Relaxed structures: K2NaInBr4

In K2NaInBr4, one In atom in 4 was replaced by Ni, Tl or Pb. All runs used one cell of 32 atoms, in which the atoms and the lattice relaxed.

Ni substituting for In in K2NaInBr4 (P2/m), 1 in 4, spin-polarized, relaxed in HSE06:
{"group": "C2/m", "cell": {"a": 15.827, "b": 18.103, "c": 9.038, "beta": 123.89}, "sites": [["Br", "4i", 0.2435, 0.5, 0.2213], ["Br", "4i", 0.2487, 0, 0.2336], ["Br", "8j", 0.0074, 0.1031, 0.7163], ["Br", "8j", 0.0081, 0.3704, 0.7661], ["Br", "8j", 0.2449, 0.2441, 0.226], ["In", "2d", 0, 0.5, 0.5], ["In", "4h", 0, 0.2471, 0.5], ["K", "2a", 0, 0, 0], ["K", "2b", 0, 0.5, 0], ["K", "4g", 0, 0.2364, 0], ["K", "8j", 0.2496, 0.1228, 0.5108], ["Na", "8j", 0.2455, 0.3787, 0.0021], ["Ni", "2c", 0, 0, 0.5]]}

Ni substituting for In in K2NaInBr4 (P2/m), 1 in 4, spin-polarized, relaxed in PBEsol:
{"group": "C2/m", "cell": {"a": 15.472, "b": 17.797, "c": 8.853, "beta": 123.78}, "sites": [["Br", "4i", 0.2445, 0.5, 0.2231], ["Br", "4i", 0.2494, 0, 0.2348], ["Br", "8j", 0.0075, 0.37, 0.7648], ["Br", "8j", 0.0088, 0.1003, 0.7105], ["Br", "8j", 0.2463, 0.2439, 0.2273], ["In", "2d", 0, 0.5, 0.5], ["In", "4h", 0, 0.2477, 0.5], ["K", "2a", 0, 0, 0], ["K", "2b", 0, 0.5, 0], ["K", "4g", 0, 0.2351, 0], ["K", "8j", 0.2485, 0.1227, 0.5105], ["Na", "8j", 0.2461, 0.3784, 0.0037], ["Ni", "2c", 0, 0, 0.5]]}

Ni substituting for In in K2NaInBr4 (P2/m), 1 in 4, spin-polarized, relaxed in r2SCAN:
{"group": "C2/m", "cell": {"a": 15.631, "b": 17.963, "c": 8.952, "beta": 123.71}, "sites": [["Br", "4i", 0.2446, 0.5, 0.2233], ["Br", "4i", 0.2485, 0, 0.2327], ["Br", "8j", 0.0086, 0.37, 0.7681], ["Br", "8j", 0.0087, 0.1025, 0.716], ["Br", "8j", 0.2453, 0.2441, 0.2258], ["In", "2d", 0, 0.5, 0.5], ["In", "4h", 0, 0.2481, 0.5], ["K", "2a", 0, 0, 0], ["K", "2b", 0, 0.5, 0], ["K", "4g", 0, 0.234, 0], ["K", "8j", 0.2494, 0.123, 0.5104], ["Na", "8j", 0.2462, 0.3783, 0.0039], ["Ni", "2c", 0, 0, 0.5]]}

Tl substituting for In in K2NaInBr4 (P2/m), 1 in 4, relaxed in HSE06:
{"group": "C2/m", "cell": {"a": 15.923, "b": 18.471, "c": 9.274, "beta": 124.83}, "sites": [["Br", "4i", 0.2479, 0.5, 0.2321], ["Br", "4i", 0.2487, 0, 0.232], ["Br", "8j", 0.0106, 0.1255, 0.7647], ["Br", "8j", 0.011, 0.3751, 0.764], ["Br", "8j", 0.2488, 0.2502, 0.2324], ["In", "2d", 0, 0.5, 0.5], ["In", "4h", 0, 0.25, 0.5], ["K", "2a", 0, 0, 0], ["K", "2b", 0, 0.5, 0], ["K", "4g", 0, 0.2504, 0], ["K", "8j", 0.2497, 0.3749, 0.5002], ["Na", "8j", 0.25, 0.3749, 0], ["Tl", "2c", 0, 0, 0.5]]}

Tl substituting for In in K2NaInBr4 (P2/m), 1 in 4, relaxed in PBEsol:
{"group": "C2/m", "cell": {"a": 15.611, "b": 18.109, "c": 9.098, "beta": 124.77}, "sites": [["Br", "4i", 0.2486, 0.5, 0.2322], ["Br", "4i", 0.2495, 0, 0.2323], ["Br", "8j", 0.01, 0.1256, 0.7627], ["Br", "8j", 0.0104, 0.3751, 0.7618], ["Br", "8j", 0.2496, 0.2502, 0.2326], ["In", "2d", 0, 0.5, 0.5], ["In", "4h", 0, 0.25, 0.5], ["K", "2a", 0, 0, 0], ["K", "2b", 0, 0.5, 0], ["K", "4g", 0, 0.2505, 0], ["K", "8j", 0.2497, 0.3749, 0.5002], ["Na", "8j", 0.2499, 0.1251, 0], ["Tl", "2c", 0, 0, 0.5]]}

Tl substituting for In in K2NaInBr4 (P2/m), 1 in 4, relaxed in r2SCAN:
{"group": "C2/m", "cell": {"a": 15.754, "b": 18.284, "c": 9.208, "beta": 124.65}, "sites": [["Br", "4i", 0.2478, 0.5, 0.2314], ["Br", "4i", 0.2486, 0, 0.231], ["Br", "8j", 0.0106, 0.1255, 0.765], ["Br", "8j", 0.0112, 0.3751, 0.7644], ["Br", "8j", 0.2487, 0.2502, 0.2314], ["In", "2d", 0, 0.5, 0.5], ["In", "4h", 0, 0.2499, 0.5], ["K", "2a", 0, 0, 0], ["K", "2b", 0, 0.5, 0], ["K", "4g", 0, 0.2504, 0], ["K", "8j", 0.2496, 0.3749, 0.5002], ["Na", "8j", 0.2498, 0.125, 0.9996], ["Tl", "2c", 0, 0, 0.5]]}

Pb substituting for In in K2NaInBr4 (P2/m), 1 in 4, spin-polarized, relaxed in HSE06:
{"group": "C2/m", "cell": {"a": 15.71, "b": 18.41, "c": 9.163, "beta": 122.36}, "sites": [["Br", "4i", 0.2334, 0.5, 0.1897], ["Br", "4i", 0.2489, 0, 0.2487], ["Br", "8j", 0.0047, 0.3728, 0.7581], ["Br", "8j", 0.025, 0.12, 0.7656], ["Br", "8j", 0.2471, 0.2438, 0.2344], ["In", "2d", 0, 0.5, 0.5], ["In", "4h", 0, 0.2545, 0.5], ["K", "2a", 0, 0, 0], ["K", "2b", 0, 0.5, 0], ["K", "4g", 0, 0.2452, 0], ["K", "8j", 0.2429, 0.1219, 0.5122], ["Na", "8j", 0.2423, 0.377, 0.983], ["Pb", "2c", 0, 0, 0.5]]}

Pb substituting for In in K2NaInBr4 (P2/m), 1 in 4, spin-polarized, relaxed in PBEsol:
{"group": "C2/m", "cell": {"a": 15.32, "b": 18.125, "c": 8.988, "beta": 122.34}, "sites": [["Br", "4i", 0.2379, 0.5, 0.1942], ["Br", "4i", 0.2499, 0, 0.2472], ["Br", "8j", 0.003, 0.3733, 0.7555], ["Br", "8j", 0.0251, 0.1213, 0.7653], ["Br", "8j", 0.2486, 0.2452, 0.2355], ["In", "2d", 0, 0.5, 0.5], ["In", "4h", 0, 0.2538, 0.5], ["K", "2a", 0, 0, 0], ["K", "2b", 0, 0.5, 0], ["K", "4g", 0, 0.2458, 0], ["K", "8j", 0.2409, 0.1216, 0.5083], ["Na", "8j", 0.2405, 0.3756, 0.9822], ["Pb", "2c", 0, 0, 0.5]]}

Pb substituting for In in K2NaInBr4 (P2/m), 1 in 4, spin-polarized, relaxed in r2SCAN:
{"group": "C2/m", "cell": {"a": 15.489, "b": 18.285, "c": 9.083, "beta": 122.1}, "sites": [["Br", "4i", 0.2352, 0.5, 0.1905], ["Br", "4i", 0.2487, 0, 0.2471], ["Br", "8j", 0.0036, 0.3729, 0.7573], ["Br", "8j", 0.0261, 0.1209, 0.7683], ["Br", "8j", 0.2475, 0.2445, 0.2341], ["In", "2d", 0, 0.5, 0.5], ["In", "4h", 0, 0.2544, 0.5], ["K", "2a", 0, 0, 0], ["K", "2b", 0, 0.5, 0], ["K", "4g", 0, 0.2454, 0], ["K", "8j", 0.2409, 0.1217, 0.5098], ["Na", "8j", 0.2413, 0.3762, 0.9823], ["Pb", "2c", 0, 0, 0.5]]}
